Ti4Cu (I4/m)

This crystal was modelled from Zr4Ru (I4/m) by replacing Zr by Ti, then replacing Ru by Cu.

The geometry is from r2SCAN (500 eV cutoff) under symmetry constraints. Values from the hybrid HSE06, PBEsol and the machine-learned potential MACE-MPA-0 follow a separate relaxation.

Computing times, on virtual CPUs of a shared Intel Xeon server
Method | k-points | One run
r2SCAN | 13×13×13 | 2.2 min on 1 CPU
PBEsol | 13×13×13 | 94 s on 1 CPU
r2SCAN+rVV10 | 13×13×13 | 1.7 min on 1 CPU
HSE06 | 11×11×11 | 1.7 min on 12 CPUs
MACE-MPA-0 | n/a | under 1 s on 1 CPU
One run is the wall time to compute the 5-atom cell from scratch, at fixed geometry with those k-points, plus any analysis of its bands, orbitals and charges, which differs between methods.

A machine-learned potential finds that this structure, once disturbed, distorts and gains at least 17 meV per atom. HSE06 tends to make a metal's bands too wide and its moments too large, so a GGA is often nearer to measurement. The density of states is a broadened average over interpolated bands, and can be 20% or more from the value at the Fermi level itself.

The crystal is tetragonal (I4/m). Its primitive cell in extended XYZ format, in Å:
5
Lattice="-3.6491 3.6491 1.501 3.6491 -3.6491 1.501 3.6491 3.6491 -1.501" pbc="T T T"
Ti 3.022 1.549 0
Ti 0.627 2.1 1.501
Ti 1.549 4.276 0
Ti 2.1 -0.627 1.501
Cu 0 0 0

At 0 K, r2SCAN finds no imaginary vibration at the zone centre, though PBEsol finds it unstable against strain.

Property | Method and value
Formation energy (eV/atom) | r2SCAN gives 0.011, HSE06 gives 0.070, PBEsol gives −0.004, MACE-MPA-0 gives −0.020
Volume per atom (Å³) | r2SCAN gives 15.99, HSE06 gives 16.08, PBEsol gives 15.51, MACE-MPA-0 gives 15.98
Density of states at E_F (states/eV per atom) | r2SCAN gives 1.45, HSE06 gives 1.00, PBEsol gives 1.49
Highest phonon at Γ (cm⁻¹) | r2SCAN gives 247, HSE06 gives 246, PBEsol gives 252, MACE-MPA-0 gives 200

It has no band gap in r2SCAN, and the states at the Fermi level are mainly Ti d. It has none in HSE06 either.